Relaxed structures: Mn2Fe2Pt4Ni5

In Mn2Fe2Pt4Ni5, every Mn atom was replaced by Co or Ru. Each began in the structure of Mn2Fe2Pt4Ni5, and the atoms and the lattice relaxed within its symmetry.

Fe2Co2Pt4Ni5 (Cm), spin-polarized, relaxed in PBEsol:
{"group": "Cm", "cell": {"a": 13.202, "b": 3.632, "c": 9.337, "beta": 134.99}, "sites": [["Co", "2a", 0.1488, 0, 0.923], ["Co", "2a", 0.2254, 0, 0.3741], ["Fe", "2a", 0.275, 0.5, 0.626], ["Fe", "2a", 0.3502, 0.5, 0.0752], ["Ni", "2a", 0.0014, 0, 0.0019], ["Ni", "2a", 0.0415, 0.5, 0.2224], ["Ni", "2a", 0.1814, 0.5, 0.1404], ["Ni", "2a", 0.3187, 0, 0.8599], ["Ni", "2a", 0.4591, 0, 0.7779], ["Pt", "2a", 0.0847, 0, 0.4571], ["Pt", "2a", 0.1265, 0.5, 0.7112], ["Pt", "2a", 0.3716, 0, 0.2873], ["Pt", "2a", 0.4156, 0.5, 0.5436]]}

Fe2Ru2Pt4Ni5 (Cm), spin-polarized, relaxed in PBEsol:
{"group": "Cm", "cell": {"a": 13.44, "b": 3.621, "c": 9.498, "beta": 134.84}, "sites": [["Fe", "2a", 0.1526, 0, 0.3807], ["Fe", "2a", 0.2717, 0.5, 0.9257], ["Ni", "2a", 0, 0, 0.0009], ["Ni", "2a", 0.0379, 0.5, 0.856], ["Ni", "2a", 0.1814, 0.5, 0.223], ["Ni", "2a", 0.3195, 0, 0.7829], ["Ni", "2a", 0.4596, 0, 0.1396], ["Pt", "2a", 0.0815, 0, 0.7062], ["Pt", "2a", 0.1263, 0.5, 0.5456], ["Pt", "2a", 0.3729, 0, 0.452], ["Pt", "2a", 0.4223, 0.5, 0.2938], ["Ru", "2a", 0.2276, 0, 0.0732], ["Ru", "2a", 0.3466, 0.5, 0.6205]]}
